Computed properties of TaRu2Pt (P4/mmm)

TaRu2Pt was derived from TaRu2Ir (P4/mmm; itself made from TaRu3 by substitution) by replacing Ir by Pt.

Method
Structure relaxed by PBEsol in the program VASP. Relaxed separately: the machine-learned potential PET-OMAD-S.

Computing times, on virtual CPUs of a shared server
Method | k-points | One run
PBEsol (VASP) | 10×10×10 | 97 s on 1 CPU
SCAN (VASP) | 10×10×10 | 3.3 min on 2 CPUs
PET-OMAD-S | n/a | under 1 s on 1 CPU
One run is the wall time to compute the 4-atom cell from scratch, at fixed geometry with those k-points, plus any analysis of its bands, orbitals and charges, which differs between methods.

The thermal expansion is from quasi-harmonic theory to first order, for the perfect crystal. Against 85 measured crystals, PBEsol's mean coefficient was typically 8% off in insulators and 12% in metals, mostly too low, and one time in ten a quarter off or more. The phonons were computed in supercells, with k-meshes of their own and a smearing of 0.3 eV. The learned potential's expansion is only a rough guide: typically 10% off PBEsol's, and at times a third or more. A metal's electrons add a small part, which the learned potential leaves out. The heat capacity is that of harmonic phonons and any free electrons at the static lattice, with the work of expansion. Against 97 measured crystals, PBEsol's heat capacity was typically 1.5% off, and one time in ten 5% or more.

Structure
{"space_group": "P4/mmm (No. 123)", "abc_angstrom": [3.895, 3.895, 3.835], "angles": [90, 90, 90], "sites": [["Ru", "2f", 0, 0.5, 0], ["Ta", "1d", 0.5, 0.5, 0.5], ["Pt", "1b", 0, 0, 0.5]]}

Stability
At 0 K, PBEsol finds no imaginary vibration at the zone centre.

Properties
Property | Method and value
Formation energy (eV/atom) | PBEsol gives −0.460
Volume per atom (Å³) | PBEsol gives 14.55, PET-OMAD-S gives 14.51
Mean linear thermal expansion coefficient at 300 K (10⁻⁶/K) | PBEsol gives 6.72, PET-OMAD-S gives 6.56
Heat capacity at constant pressure at 300 K (J/(K·mol of atoms)) | PBEsol gives 24.5, PET-OMAD-S gives 24.0

It has no band gap in PBEsol, and the states at the Fermi level are mainly Ru d. Local-orbital BLYP in the program SIESTA disagrees on the volume per atom, giving 15.73 Å³.